Relaxed structures: Ni4Zn

A uniaxial stress strained Ni4Zn along [0001]. Positive strain is tensile. Indices refer to the conventional cell of the ordered crystal (R-3m). On the cubic axes of the simpler crystal in which Ni and Zn aren't told apart, [0001] is of the type <111>. The atoms and the rest of the lattice relaxed, so that the only stress is the imposed one.

Ni4Zn (R-3m), spin-polarized, relaxed in PBE:
{"group": "R-3m", "cell": {"a": 2.537, "c": 30.567}, "sites": [["Ni", "6c", 0, 0, 0.1994], ["Ni", "6c", 0, 0, 0.4015], ["Zn", "3a", 0, 0, 0]]}

Ni4Zn (R-3m), -0.8% uniaxial strain along [0001], spin-polarized, relaxed in PBE:
{"group": "R-3m", "cell": {"a": 2.543, "c": 30.322}, "sites": [["Ni", "6c", 0, 0, 0.1994], ["Ni", "6c", 0, 0, 0.4014], ["Zn", "3a", 0, 0, 0]]}

Ni4Zn (R-3m), -1.6% uniaxial strain along [0001], spin-polarized, relaxed in PBE:
{"group": "R-3m", "cell": {"a": 2.549, "c": 30.078}, "sites": [["Ni", "6c", 0, 0, 0.1995], ["Ni", "6c", 0, 0, 0.4014], ["Zn", "3a", 0, 0, 0]]}

Ni4Zn (R-3m), -2.4% uniaxial strain along [0001], spin-polarized, relaxed in PBE:
{"group": "R-3m", "cell": {"a": 2.555, "c": 29.833}, "sites": [["Ni", "6c", 0, 0, 0.1995], ["Ni", "6c", 0, 0, 0.4014], ["Zn", "3a", 0, 0, 0]]}

Ni4Zn (R-3m), -2.4% uniaxial strain along [0001], other dimensions held, spin-polarized, relaxed in PBE:
{"group": "R-3m", "cell": {"a": 2.537, "c": 29.833}, "sites": [["Ni", "6c", 0, 0, 0.1995], ["Ni", "6c", 0, 0, 0.4013], ["Zn", "3a", 0, 0, 0]]}
